Relaxed structures: La6GaSb2

Films of La6GaSb2 with (10-10) faces were cut to different thicknesses. Each has the bulk's composition, and bare surfaces. Indices refer to the conventional cell of the ordered crystal (P-62m). The in-plane lattice was held at the bulk's, and all atoms relaxed.

La6GaSb2 (P-62m), relaxed in PBEsol:
{"group": "P-62m", "cell": {"a": 8.514, "c": 4.373}, "sites": [["Ga", "1a", 0, 0, 0], ["La", "3f", 0, 0.4296, 0], ["La", "3g", 0, 0.7522, 0.5], ["Sb", "2d", "1/3", "2/3", 0.5]]}

The (10-10) surface of La6GaSb2 (P-62m), 7.4 Å film, relaxed in r2SCAN:
9
Lattice="8.6424 0 0 0 4.4856 0 0 0 19.3347" pbc="T T F"
La 6.476 0 6.672
Sb 8.623 2.243 7.265
La 3.167 2.243 7.776
La 0.629 0 9.667
Ga 4.094 0 9.667
La 6.279 2.243 9.667
La 3.167 2.243 11.559
Sb 8.623 2.243 12.07
La 6.476 0 12.663

The (10-10) surface of La6GaSb2 (P-62m), 7.4 Å film, relaxed in PBEsol:
9
Lattice="8.5143 0 0 0 4.3725 0 0 0 19.3347" pbc="T T F"
La 6.289 0 6.784
Sb 8.495 2.186 7.259
La 3.119 2.186 7.803
La 0.643 0 9.667
Ga 4.113 0 9.667
La 6.266 2.186 9.667
La 3.119 2.186 11.532
Sb 8.495 2.186 12.076
La 6.289 0 12.551

The (10-10) surface of La6GaSb2 (P-62m), 14.7 Å film, relaxed in r2SCAN:
18
Lattice="8.6424 0 0 0 4.4856 0 0 0 26.7076" pbc="T T F"
La 6.402 0 6.812
La 3.112 2.243 7.186
Sb 8.558 2.243 7.493
Ga 4.044 0 9.034
La 0.775 0 9.724
La 6.171 2.243 9.775
La 3.435 2.243 11.258
Sb 0.101 2.243 12.148
La 6.294 0 12.877
La 1.973 0 13.831
Sb 4.422 2.243 14.559
La 7.756 2.243 15.45
La 1.849 2.243 16.933
La 5.096 0 16.984
Ga 8.365 0 17.674
Sb 4.237 2.243 19.215
La 7.433 2.243 19.522
La 2.081 0 19.896

The (10-10) surface of La6GaSb2 (P-62m), 14.7 Å film, relaxed in PBEsol:
18
Lattice="8.5143 0 0 0 4.3725 0 0 0 26.7076" pbc="T T F"
La 6.164 0 6.887
La 3.048 2.186 7.367
Sb 8.355 2.186 7.518
Ga 4.023 0 9.207
La 0.766 0 9.72
La 6.134 2.186 9.885
La 3.405 2.186 11.365
Sb 0.152 2.186 12.137
La 6.268 0 12.929
La 2.01 0 13.779
Sb 4.409 2.186 14.571
La 7.662 2.186 15.342
La 1.877 2.186 16.822
La 5.023 0 16.987
Ga 8.28 0 17.5
Sb 4.098 2.186 19.19
La 7.306 2.186 19.34
La 1.907 0 19.821

The (10-10) surface of La6GaSb2 (P-62m), 22.1 Å film, relaxed in r2SCAN:
27
Lattice="8.6424 0 0 0 4.4856 0 0 0 34.0804" pbc="T T F"
La 6.374 0 6.756
La 3.111 2.243 7.16
Sb 8.531 2.243 7.431
Ga 4.097 0 8.987
La 0.796 0 9.637
La 6.224 2.243 9.786
La 3.477 2.243 11.215
Sb 0.169 2.243 12.06
La 6.27 0 12.921
La 1.888 0 13.856
Sb 4.271 2.243 14.57
La 7.548 2.243 15.139
La 4.987 0 17.04
Ga 8.492 0 17.04
La 2.001 2.243 17.04
La 7.548 2.243 18.942
Sb 4.271 2.243 19.51
La 1.888 0 20.224
La 6.27 0 21.159
Sb 0.169 2.243 22.021
La 3.477 2.243 22.866
La 6.224 2.243 24.295
La 0.796 0 24.443
Ga 4.097 0 25.093
Sb 8.531 2.243 26.65
La 3.111 2.243 26.92
La 6.374 0 27.324

The (10-10) surface of La6GaSb2 (P-62m), 22.1 Å film, relaxed in PBEsol:
27
Lattice="8.5143 0 0 0 4.3725 0 0 0 34.0804" pbc="T T F"
La 6.131 0 6.891
La 3.014 2.186 7.362
Sb 8.318 2.186 7.524
Ga 4.021 0 9.189
La 0.748 0 9.715
La 6.138 2.186 9.927
La 3.412 2.186 11.355
Sb 0.179 2.186 12.127
La 6.232 0 13
La 1.898 0 13.908
Sb 4.269 2.186 14.6
La 7.49 2.186 15.171
La 4.967 0 17.04
Ga 8.457 0 17.04
La 2.074 2.186 17.04
La 7.49 2.186 18.91
Sb 4.269 2.186 19.48
La 1.898 0 20.172
La 6.232 0 21.08
Sb 0.179 2.186 21.954
La 3.412 2.186 22.726
La 6.138 2.186 24.153
La 0.748 0 24.366
Ga 4.021 0 24.891
Sb 8.318 2.186 26.556
La 3.014 2.186 26.718
La 6.131 0 27.19
